Relaxed structures: Si

In pure Si, one Si atom in 36 (site 7 of 9) was replaced by B or Al. All runs used one cell of 36 atoms, in which the atoms and the lattice relaxed.

Si (P21/m), relaxed in r2SCAN:
{"group": "P2_1/m", "cell": {"a": 6.634, "b": 3.848, "c": 14.756, "beta": 98.5}, "sites": [["Si", "2e", 0.0111, 0.25, 0.2871], ["Si", "2e", 0.0421, 0.75, 0.8725], ["Si", "2e", 0.1054, 0.75, 0.4978], ["Si", "2e", 0.1899, 0.75, 0.3472], ["Si", "2e", 0.2304, 0.25, 0.9218], ["Si", "2e", 0.2834, 0.25, 0.0833], ["Si", "2e", 0.2918, 0.75, 0.6463], ["Si", "2e", 0.4633, 0.75, 0.1415], ["Si", "2e", 0.4809, 0.25, 0.6949]]}

Si (P21/m), relaxed in PBEsol:
{"group": "P2_1/m", "cell": {"a": 6.622, "b": 3.841, "c": 14.714, "beta": 98.47}, "sites": [["Si", "2e", 0.0106, 0.25, 0.2868], ["Si", "2e", 0.0425, 0.75, 0.8731], ["Si", "2e", 0.105, 0.75, 0.4975], ["Si", "2e", 0.1895, 0.75, 0.3468], ["Si", "2e", 0.2313, 0.25, 0.922], ["Si", "2e", 0.284, 0.25, 0.0835], ["Si", "2e", 0.2917, 0.75, 0.6459], ["Si", "2e", 0.4632, 0.75, 0.1421], ["Si", "2e", 0.4806, 0.25, 0.6946]]}

Si (P21/m), relaxed in r2SCAN+rVV10:
{"group": "P2_1/m", "cell": {"a": 6.622, "b": 3.841, "c": 14.734, "beta": 98.48}, "sites": [["Si", "2e", 0.0107, 0.25, 0.2869], ["Si", "2e", 0.0423, 0.75, 0.8727], ["Si", "2e", 0.1057, 0.75, 0.4977], ["Si", "2e", 0.1898, 0.75, 0.347], ["Si", "2e", 0.2307, 0.25, 0.9219], ["Si", "2e", 0.2836, 0.25, 0.0834], ["Si", "2e", 0.2922, 0.75, 0.6461], ["Si", "2e", 0.4633, 0.75, 0.1417], ["Si", "2e", 0.481, 0.25, 0.6948]]}

B substituting for Si (site 7 of 9) in Si (P21/m), 1 in 36, relaxed in r2SCAN:
36
Lattice="-6.5942 3.7897 -0.0243 6.5942 3.7897 0.0243 2.1066 -3.7897 -14.5192" pbc="T T T"
Si 0.413 0.947 -13.399
Si 7.008 0.948 -13.375
Si 3.788 2.842 -13.351
Si 3.797 -0.947 -13.312
Si 1.558 -0.947 -12.648
Si 1.551 2.842 -12.643
Si -1.74 0.943 -12.467
Si 4.854 0.952 -12.443
Si 1.547 -0.947 -10.331
Si 1.518 2.842 -10.315
Si 4.868 0.935 -10.058
Si -1.726 0.96 -10.082
Si -3.981 0.939 -9.461
Si -0.592 -0.947 -9.363
Si 2.613 0.956 -9.437
Si -0.593 2.842 -9.256
Si 1.765 0.974 -7.251
Si 1.765 4.711 -7.251
Si 0.323 -0.947 -7.211
Si 0.238 2.842 -7.01
Si 2.713 0.905 -5.115
B -0.48 2.842 -5.065
Si 2.713 4.78 -5.115
Si 6.095 2.842 -4.995
Si -2.502 2.842 -4.527
Si 3.83 2.842 -4.439
Si 0.48 1.124 -4.266
Si 0.48 4.561 -4.266
Si -2.725 2.842 -2.145
Si 3.844 2.842 -2.064
Si 0.542 0.967 -1.939
Si 0.542 4.717 -1.939
Si -1.685 0.955 -1.221
Si -4.903 2.842 -1.235
Si -1.685 4.73 -1.221
Si 1.687 2.842 -1.133

B substituting for Si (site 7 of 9) in Si (P21/m), 1 in 36, relaxed in PBEsol:
36
Lattice="-6.5821 3.778 -0.0251 6.5821 3.778 0.0251 2.1008 -3.778 -14.4845" pbc="T T T"
Si 0.405 0.944 -13.37
Si 3.793 -0.945 -13.279
Si 6.987 0.945 -13.344
Si 3.782 2.834 -13.323
Si 1.555 -0.945 -12.623
Si 1.547 2.834 -12.619
Si -1.74 0.939 -12.428
Si 4.842 0.95 -12.403
Si 1.54 -0.945 -10.308
Si 1.512 2.834 -10.293
Si -1.721 0.961 -10.053
Si 4.861 0.929 -10.027
Si -3.974 0.936 -9.44
Si 2.609 0.953 -9.415
Si -0.592 -0.945 -9.333
Si -0.586 2.834 -9.22
Si 0.325 -0.945 -7.188
Si 1.76 0.973 -7.233
Si 1.76 4.694 -7.233
Si 0.24 2.834 -6.981
Si 2.704 0.895 -5.099
B -0.48 2.834 -5.052
Si 2.704 4.772 -5.099
Si 6.087 2.834 -4.972
Si -2.486 2.834 -4.523
Si 3.82 2.834 -4.439
Si 0.474 1.13 -4.26
Si 0.474 4.537 -4.26
Si -2.721 2.834 -2.153
Si 3.837 2.834 -2.072
Si 0.538 0.966 -1.934
Si 0.538 4.701 -1.934
Si -1.687 0.952 -1.221
Si -4.892 2.834 -1.238
Si -1.687 4.715 -1.221
Si 1.689 2.834 -1.129

B substituting for Si (site 7 of 9) in Si (P21/m), 1 in 36, relaxed in r2SCAN+rVV10:
36
Lattice="-6.5821 3.7829 -0.0252 6.5821 3.7829 0.0252 2.1007 -3.7829 -14.4998" pbc="T T T"
Si 0.409 0.945 -13.383
Si 6.991 0.946 -13.358
Si 3.789 -0.946 -13.293
Si 3.78 2.837 -13.333
Si 1.553 -0.946 -12.633
Si 1.545 2.837 -12.628
Si -1.739 0.941 -12.448
Si 4.843 0.95 -12.423
Si 1.54 -0.946 -10.319
Si 1.511 2.837 -10.303
Si -1.725 0.959 -10.068
Si 4.857 0.933 -10.043
Si -3.976 0.937 -9.451
Si 2.606 0.955 -9.426
Si -0.595 -0.946 -9.347
Si -0.596 2.837 -9.24
Si 0.319 -0.946 -7.2
Si 1.763 0.972 -7.242
Si 1.763 4.702 -7.242
Si 0.234 2.837 -6.999
Si 2.71 0.901 -5.109
B -0.478 2.837 -5.057
Si 2.71 4.773 -5.109
Si 6.085 2.837 -4.984
Si -2.494 2.837 -4.524
Si 3.823 2.837 -4.435
Si 0.48 1.123 -4.258
Si 0.48 4.552 -4.258
Si -2.72 2.837 -2.147
Si 3.837 2.837 -2.064
Si 0.541 0.966 -1.934
Si 0.541 4.709 -1.934
Si -1.684 0.953 -1.221
Si -4.893 2.837 -1.234
Si -1.684 4.721 -1.221
Si 1.685 2.837 -1.129

Al substituting for Si (site 7 of 9) in Si (P21/m), 1 in 36, relaxed in r2SCAN:
36
Lattice="-6.6707 3.8302 0.0182 6.6707 3.8302 -0.0182 2.2252 -3.8302 -14.6891" pbc="T T T"
Si 7.198 0.956 -13.551
Si 3.937 -0.958 -13.477
Si 0.528 0.96 -13.532
Si 3.945 2.873 -13.464
Si 1.68 -0.958 -12.802
Si 1.694 2.873 -12.811
Si -1.65 0.959 -12.604
Si 5.02 0.956 -12.622
Si 1.679 -0.958 -10.468
Si 1.706 2.873 -10.488
Si -1.641 0.961 -10.219
Si 5.03 0.954 -10.237
Si -3.914 0.964 -9.559
Si 2.756 0.951 -9.578
Si -0.454 2.873 -9.557
Si -0.486 -0.958 -9.501
Si 1.827 0.971 -7.383
Si 0.378 2.873 -7.385
Si 1.827 4.774 -7.383
Si 0.403 -0.958 -7.318
Si 2.692 0.962 -5.185
Al -0.602 2.873 -5.177
Si 2.692 4.784 -5.185
Si 6.152 2.873 -5.142
Si 3.871 2.873 -4.472
Si -2.885 2.873 -4.415
Si 0.565 0.937 -4.185
Si 0.565 4.809 -4.185
Si 3.89 2.873 -2.08
Si -2.804 2.873 -2.049
Si 0.556 0.945 -1.869
Si 0.556 4.8 -1.869
Si -1.706 0.96 -1.204
Si 1.711 2.873 -1.15
Si -1.706 4.785 -1.204
Si -4.957 2.873 -1.092

Al substituting for Si (site 7 of 9) in Si (P21/m), 1 in 36, relaxed in PBEsol:
36
Lattice="-6.6619 3.8191 0.0154 6.6619 3.8191 -0.0154 2.216 -3.8191 -14.6518" pbc="T T T"
Si 0.516 0.957 -13.501
Si 7.178 0.953 -13.516
Si 3.929 -0.955 -13.441
Si 3.939 2.864 -13.425
Si 1.673 -0.955 -12.777
Si 1.687 2.864 -12.787
Si -1.653 0.957 -12.564
Si 5.009 0.953 -12.58
Si 1.699 2.864 -10.464
Si 1.668 -0.955 -10.444
Si -1.644 0.958 -10.189
Si 5.018 0.951 -10.204
Si 2.748 0.948 -9.554
Si -0.489 -0.955 -9.472
Si -3.914 0.962 -9.539
Si -0.456 2.864 -9.532
Si 1.82 0.97 -7.367
Si 0.375 2.864 -7.363
Si 1.82 4.759 -7.367
Si 0.401 -0.955 -7.295
Si 2.684 0.961 -5.175
Al -0.609 2.864 -5.16
Si 2.684 4.767 -5.175
Si 6.145 2.864 -5.122
Si 3.867 2.864 -4.465
Si -2.889 2.864 -4.412
Si 0.563 0.938 -4.172
Si 0.563 4.79 -4.172
Si -2.8 2.864 -2.054
Si 3.886 2.864 -2.082
Si 0.556 0.942 -1.857
Si 0.556 4.787 -1.857
Si -1.706 0.958 -1.205
Si -1.706 4.771 -1.205
Si -4.944 2.864 -1.088
Si 1.715 2.864 -1.146

Al substituting for Si (site 7 of 9) in Si (P21/m), 1 in 36, relaxed in r2SCAN+rVV10:
36
Lattice="-6.6585 3.8231 0.0181 6.6585 3.8231 -0.0181 2.2209 -3.8231 -14.6692" pbc="T T T"
Si 3.931 -0.956 -13.458
Si 0.525 0.958 -13.515
Si 7.184 0.954 -13.533
Si 3.94 2.867 -13.445
Si 1.677 -0.956 -12.787
Si 1.691 2.867 -12.797
Si -1.647 0.957 -12.585
Si 5.011 0.954 -12.603
Si 1.675 -0.956 -10.456
Si 1.704 2.867 -10.476
Si -1.638 0.96 -10.204
Si 5.021 0.952 -10.222
Si 2.753 0.949 -9.565
Si -0.486 -0.956 -9.487
Si -3.906 0.962 -9.547
Si -0.453 2.867 -9.545
Si 1.826 0.97 -7.373
Si 0.375 2.867 -7.376
Si 1.826 4.765 -7.373
Si 0.4 -0.956 -7.307
Si 2.688 0.961 -5.179
Al -0.606 2.867 -5.172
Si 2.688 4.774 -5.179
Si 6.14 2.867 -5.134
Si 3.864 2.867 -4.466
Si -2.883 2.867 -4.409
Si 0.563 0.937 -4.178
Si 0.563 4.798 -4.178
Si 3.883 2.867 -2.079
Si -2.798 2.867 -2.047
Si 0.555 0.944 -1.864
Si 0.555 4.791 -1.864
Si -1.704 0.958 -1.203
Si -1.704 4.776 -1.203
Si -4.947 2.867 -1.089
Si 1.709 2.867 -1.148
